Trigonal Zr2V3Cr from first principles

The starting structure is a calculated one from the Alexandria database (agm005848766).

How was it computed?
The geometry is from r2SCAN (VASP, 500 eV cutoff) under symmetry constraints. Single-point runs followed with the hybrid HSE06 (VASP) and rev-vdW-DF2+SOC (VASP). Values from PBEsol (Quantum ESPRESSO) follow a separate relaxation.

Computing times, on virtual CPUs of a shared Intel Xeon server
Method | k-points | One run
r2SCAN (VASP) | 8×8×8 | not given
r2SCAN (GPAW) | 8×8×8 | 2.5 min on 8 CPUs
PBEsol (Quantum ESPRESSO) | 8×8×8 | not given
rev-vdW-DF2+SOC (VASP) | 8×8×8 | not given
LAK (VASP) | 8×8×8 | not given
OFR2 (VASP) | 8×8×8 | not given
HSE06 (VASP) | 6×6×6 | not given
One run is the wall time to compute the 6-atom cell from scratch, at fixed geometry with those k-points, plus any analysis of its bands, orbitals and charges, which differs between methods. HSE06 (VASP) takes its exact exchange from every second k-point along each axis.

The properties listed below are for a state with no moment on Cr. HSE06 tends to make a metal's bands too wide and its moments too large, so a GGA is often nearer to measurement. The density of states is a broadened average over interpolated bands, and can be 20% or more from the value at the Fermi level itself.

Where are the atoms?
The crystal is trigonal (R-3m). Its primitive cell in fractional coordinates:
a, b, c = 4.974, 4.974, 4.974 Å; α, β, γ = 65.04°, 65.04°, 65.04°
V 0 0 0.5
V 0.5 0 0
V 0 0.5 0
Cr 0 0 0
Zr 0.3732 0.3732 0.3732
Zr 0.6268 0.6268 0.6268

What does the calculation predict?
Property | r2SCAN | HSE06 | PBEsol | rev-vdW-DF2+SOC
Formation energy (eV/atom) | 0.063 | n/a | 0.001 | n/a
Volume per atom (Å³) | 16.10 | n/a | 15.60 | n/a
Density of states at E_F (states/eV per atom) | 1.25 | 0.61 | 1.50 | 1.41

It has no band gap in r2SCAN. It has none in HSE06 either.

What is known of its stability?
At 0 K, the machine-learned potential PET-OMat-S finds no imaginary vibration in a supercell of 48 atoms. In r2SCAN it is unstable against its elements.